Orthorhombic MoTaW2 from first principles

MoTaW2 was derived from TiTaW2 (Cmm2; itself made from W by substitution) by replacing Ti by Mo.

Method
We optimised the atoms and lattice with plane-wave PBEsol in VASP, keeping the symmetry. For comparison we relaxed it with the machine-learned potential PET-OMat-S.

Computing times, on virtual CPUs of a shared server
Method | k-points | One run
PBEsol (VASP) | 13×13×4 | 1.9 min on 1 CPU
PET-OMat-S | n/a | under 1 s on 1 CPU
One run is the wall time to compute the 4-atom cell from scratch, at fixed geometry with those k-points, plus any analysis of its bands, orbitals and charges, which differs between methods.

The plasma energy is the unscreened one, from the bands' slopes on the Fermi surface, which was sampled on a fine grid of its own, and not on the k-mesh. It is not the plasmon's energy, which is shifted by transitions between bands. Among metals that have been measured, Drude fits to optical data mostly come within 10% of such values for simple and noble metals. They are up to about 40% lower for transition metals and their compounds, and lower still for strongly correlated ones. The mean over directions is a root mean square. Spin-orbit coupling can matter with Ta and W: in tests on metals with 5d elements, it lowered the plasma energy by 5% typically and 17% at most. The product ρλ of resistivity and mean free path follows from the Fermi surface alone, which was sampled on a fine grid of its own, and not on the k-mesh. It assumes one mean free path λ for all electrons, and gives neither ρ nor λ by itself. The smaller it is, the less resistivity a thin film's or wire's surfaces add. As a guide to real films it is rough: among metals that have been measured, fits to resistivity against thickness match it for some, and are larger for most, at times tenfold. The mean over directions is a harmonic one. Spin-orbit coupling can matter with Ta and W: in tests on W and Pt, it raised ρλ by 10 to 25%.

Structure
data_MoTaW2
_symmetry_space_group_name_H-M 'Cmm2'
_symmetry_Int_Tables_number 35
_cell_length_a 3.171
_cell_length_b 4.514
_cell_length_c 8.956
_cell_angle_alpha 90
_cell_angle_beta 90
_cell_angle_gamma 90
loop_
_atom_site_label
_atom_site_fract_x
_atom_site_fract_y
_atom_site_fract_z
Mo1 0 0 0.4951
Ta1 0 0.5 0.7488
W1 0 0 0.0051
W2 0 0.5 0.251

Properties
Formation energy (eV/atom): PBEsol gives −0.068, PET-OMat-S gives −0.062
Volume per atom (Å³): PBEsol gives 16.02, PET-OMat-S gives 16.52
Drude plasma energy (mean over directions), in eV: PBEsol gives 6.91
Resistivity times mean free path, ρλ (mean over directions), in 10⁻¹⁶ Ω m²: PBEsol gives 9.43

It has no band gap in PBEsol.

Stability
At 0 K, PET-OMat-S finds no imaginary vibration in a supercell of 64 atoms.